Relaxed structures: WMo2VTe8

Biaxial strain was applied to WMo2VTe8 in the (001) plane. Positive strain is tensile. Indices refer to the conventional cell of the ordered crystal (Pm). The atoms and the rest of the lattice relaxed, so that the only stress is the imposed one.

WMo2VTe8 (Pm), relaxed in r2SCAN+rVV10 (VASP):
{"group": "Pm", "cell": {"a": 6.362, "b": 3.515, "c": 13.608, "beta": 93.27}, "sites": [["Mo", "1a", 0.1739, 0, 0.0067], ["Mo", "1b", 0.8132, 0.5, 0.9909], ["Te", "1a", 0.0716, 0, 0.4016], ["Te", "1a", 0.4367, 0, 0.6482], ["Te", "1a", 0.5803, 0, 0.1027], ["Te", "1a", 0.8995, 0, 0.8477], ["Te", "1b", 0.0877, 0.5, 0.1502], ["Te", "1b", 0.407, 0.5, 0.8953], ["Te", "1b", 0.5677, 0.5, 0.3518], ["Te", "1b", 0.9491, 0.5, 0.6027], ["V", "1b", 0.3291, 0.5, 0.5072], ["W", "1a", 0.6842, 0, 0.4949]]}

WMo2VTe8 (Pm), -1.2% biaxial strain in the (001) plane, relaxed in PBE+D3(BJ) (VASP):
{"group": "Pm", "cell": {"a": 6.243, "b": 3.428, "c": 13.235, "beta": 93.99}, "sites": [["Mo", "1a", 0.1746, 0, 0.008], ["Mo", "1b", 0.8115, 0.5, 0.9905], ["Te", "1a", 0.0667, 0, 0.3965], ["Te", "1a", 0.4423, 0, 0.6549], ["Te", "1a", 0.5819, 0, 0.1074], ["Te", "1a", 0.898, 0, 0.8412], ["Te", "1b", 0.0883, 0.5, 0.1576], ["Te", "1b", 0.4042, 0.5, 0.891], ["Te", "1b", 0.5611, 0.5, 0.3444], ["Te", "1b", 0.9576, 0.5, 0.6071], ["V", "1b", 0.3297, 0.5, 0.5072], ["W", "1a", 0.6841, 0, 0.4943]]}

WMo2VTe8 (Pm), -1.2% biaxial strain in the (001) plane, relaxed in r2SCAN+rVV10 (VASP):
{"group": "Pm", "cell": {"a": 6.285, "b": 3.473, "c": 13.817, "beta": 93.14}, "sites": [["Mo", "1a", 0.1745, 0, 0.0072], ["Mo", "1b", 0.8137, 0.5, 0.9912], ["Te", "1a", 0.0701, 0, 0.401], ["Te", "1a", 0.4372, 0, 0.6473], ["Te", "1a", 0.5804, 0, 0.1032], ["Te", "1a", 0.9009, 0, 0.849], ["Te", "1b", 0.0874, 0.5, 0.1496], ["Te", "1b", 0.4077, 0.5, 0.8954], ["Te", "1b", 0.5665, 0.5, 0.3521], ["Te", "1b", 0.9496, 0.5, 0.6027], ["V", "1b", 0.3289, 0.5, 0.5068], ["W", "1a", 0.6831, 0, 0.4944]]}

WMo2VTe8 (Pm), +1.2% biaxial strain in the (001) plane, relaxed in PBE+D3(BJ) (VASP):
{"group": "Pm", "cell": {"a": 6.393, "b": 3.511, "c": 12.981, "beta": 94.06}, "sites": [["Mo", "1a", 0.1758, 0, 0.0077], ["Mo", "1b", 0.8123, 0.5, 0.9909], ["Te", "1a", 0.0672, 0, 0.3971], ["Te", "1a", 0.4391, 0, 0.6546], ["Te", "1a", 0.5824, 0, 0.1063], ["Te", "1a", 0.8979, 0, 0.841], ["Te", "1b", 0.0902, 0.5, 0.1579], ["Te", "1b", 0.4059, 0.5, 0.8921], ["Te", "1b", 0.5623, 0.5, 0.3445], ["Te", "1b", 0.9543, 0.5, 0.6064], ["V", "1b", 0.328, 0.5, 0.5071], ["W", "1a", 0.6845, 0, 0.4944]]}

WMo2VTe8 (Pm), +1.2% biaxial strain in the (001) plane, relaxed in r2SCAN+rVV10 (VASP):
{"group": "Pm", "cell": {"a": 6.436, "b": 3.557, "c": 13.455, "beta": 93.48}, "sites": [["Mo", "1a", 0.1745, 0, 0.0066], ["Mo", "1b", 0.8137, 0.5, 0.991], ["Te", "1a", 0.0716, 0, 0.4019], ["Te", "1a", 0.4359, 0, 0.6482], ["Te", "1a", 0.5815, 0, 0.1024], ["Te", "1a", 0.8986, 0, 0.8473], ["Te", "1b", 0.0896, 0.5, 0.1506], ["Te", "1b", 0.407, 0.5, 0.8954], ["Te", "1b", 0.5676, 0.5, 0.3518], ["Te", "1b", 0.9475, 0.5, 0.6026], ["V", "1b", 0.3281, 0.5, 0.5071], ["W", "1a", 0.6844, 0, 0.4952]]}

WMo2VTe8 (Pm), +2.4% biaxial strain in the (001) plane, relaxed in PBE+D3(BJ) (VASP):
{"group": "Pm", "cell": {"a": 6.469, "b": 3.553, "c": 12.88, "beta": 94.12}, "sites": [["Mo", "1a", 0.1769, 0, 0.0075], ["Mo", "1b", 0.813, 0.5, 0.9912], ["Te", "1a", 0.067, 0, 0.3972], ["Te", "1a", 0.4375, 0, 0.6542], ["Te", "1a", 0.5831, 0, 0.1058], ["Te", "1a", 0.898, 0, 0.8413], ["Te", "1b", 0.0918, 0.5, 0.1577], ["Te", "1b", 0.407, 0.5, 0.8927], ["Te", "1b", 0.5624, 0.5, 0.3448], ["Te", "1b", 0.9521, 0.5, 0.6061], ["V", "1b", 0.3266, 0.5, 0.5069], ["W", "1a", 0.6845, 0, 0.4945]]}

WMo2VTe8 (Pm), +2.4% biaxial strain in the (001) plane, relaxed in r2SCAN+rVV10 (VASP):
{"group": "Pm", "cell": {"a": 6.513, "b": 3.6, "c": 13.33, "beta": 93.62}, "sites": [["Mo", "1a", 0.1743, 0, 0.0066], ["Mo", "1b", 0.8132, 0.5, 0.9911], ["Te", "1a", 0.0725, 0, 0.4019], ["Te", "1a", 0.436, 0, 0.6479], ["Te", "1a", 0.5815, 0, 0.1022], ["Te", "1a", 0.8974, 0, 0.8472], ["Te", "1b", 0.0902, 0.5, 0.1507], ["Te", "1b", 0.4063, 0.5, 0.8957], ["Te", "1b", 0.5683, 0.5, 0.3519], ["Te", "1b", 0.9466, 0.5, 0.6025], ["V", "1b", 0.3281, 0.5, 0.507], ["W", "1a", 0.6857, 0, 0.4952]]}

WMo2VTe8 (Pm), +2.4% biaxial strain in the (001) plane, other dimensions held, relaxed in PBE+D3(BJ) (VASP):
{"group": "Pm", "cell": {"a": 6.471, "b": 3.553, "c": 13.099, "beta": 94.06}, "sites": [["Mo", "1a", 0.176, 0, 0.0072], ["Mo", "1b", 0.8127, 0.5, 0.991], ["Te", "1a", 0.0678, 0, 0.3986], ["Te", "1a", 0.4385, 0, 0.6524], ["Te", "1a", 0.5825, 0, 0.1045], ["Te", "1a", 0.8976, 0, 0.8432], ["Te", "1b", 0.0911, 0.5, 0.1553], ["Te", "1b", 0.4065, 0.5, 0.8936], ["Te", "1b", 0.563, 0.5, 0.3471], ["Te", "1b", 0.9522, 0.5, 0.6051], ["V", "1b", 0.3272, 0.5, 0.507], ["W", "1a", 0.6849, 0, 0.4948]]}

WMo2VTe8 (Pm), +2.4% biaxial strain in the (001) plane, other dimensions held, relaxed in r2SCAN+rVV10 (VASP):
{"group": "Pm", "cell": {"a": 6.514, "b": 3.6, "c": 13.601, "beta": 93.3}, "sites": [["Mo", "1a", 0.1716, 0, 0.0061], ["Mo", "1b", 0.8111, 0.5, 0.991], ["Te", "1a", 0.076, 0, 0.404], ["Te", "1a", 0.4374, 0, 0.6457], ["Te", "1a", 0.5781, 0, 0.1005], ["Te", "1a", 0.8963, 0, 0.8497], ["Te", "1b", 0.0867, 0.5, 0.1477], ["Te", "1b", 0.4049, 0.5, 0.897], ["Te", "1b", 0.5721, 0.5, 0.3547], ["Te", "1b", 0.9475, 0.5, 0.601], ["V", "1b", 0.3307, 0.5, 0.5071], ["W", "1a", 0.6878, 0, 0.4955]]}
